Orthorhombic CaLu2Co3Ga8 from first principles

The starting structure is that of Lu3Cu3Ga8 (Immm), with Cu replaced by Co, and the Lu on one of its sites replaced by Ca.

Method
VASP relaxed the atoms and the lattice in PBE, with PBE PAW potentials (Ca_pv, Co, Ga_d, Lu_3), a 520 eV cutoff, Gaussian smearing of 0.1 eV and 7×7×7 k-points along the computed cell's own vectors. The spins are collinear and spin–orbit coupling is left out, so no moment has an orbital part. An atom's moment is the part within a sphere round it, so the atoms' moments needn't add up to the cell's. In a test, a search of spin orders like the one below ended with antiparallel spins for three in four known antiferromagnets, and with parallel ones for seven in eight ferromagnets.

Computing times, on virtual CPUs of a shared server
Method | k-points | Work | Runs | Total CPU time
PBE (VASP) | 7×7×7 | 1 cell of 14 atoms, relaxed | 6 | 27 h
A total includes any relaxation, mostly from another method's geometry, and further runs for band edges, spin states, other properties or references, whose cells and meshes can differ.

The PBE formation energy is against the pure elements, each relaxed by the same method, and has no fitted corrections. In a test on known compounds, such values lay typically 0.05 eV per atom from measured enthalpies, and over 0.18 in one case of ten. It doesn't show whether the crystal is stable against other compounds.

Results
Net spin moment of the 14-atom cell: PBE gives 0.04 μB
Formation energy: PBE gives −0.448 eV/atom
Volume: PBE gives 17.18 Å³ per atom

In PBE the state given has no atom with a moment of 0.1 μB or more, and no gap or one of under 0.1 eV. Its spins started with sizes of 2.5 μB on Co. The crystal was first relaxed from a start with parallel spins, and two other patterns of signs were then tried at that geometry. The first state is the one given. The nearest other had no atom with a moment of 0.1 μB or more, with a net moment of 0.00 μB for this cell, and lay within 1 meV per atom of Co of it, above or below. So small a difference leaves the true order open. The relaxation kept the symmetry of the atoms and their starting spins. Any distortions of under 0.02 Å were then averaged out.

Structure
The crystal is orthorhombic, Immm (No. 71), with a = 4.099 Å, b = 9.678 Å, c = 12.124 Å. These and the sites are of the conventional cell, and the computed one has 14 atoms.

Element | Site | Position | Spin moment in PBE (μB)
Ca | 2a | 0, 0, 0 | 0.00
Co | 2d | 0, 1/2, 0 | 0.01
Co | 4h | 0, 0.2123, 1/2 | 0.01
Ga | 8l | 0, 0.2921, 0.1152 | 0.00
Ga | 8l | 0, 0.3611, 0.3321 | 0.00
Lu | 4i | 0, 0, 0.3341 | 0.00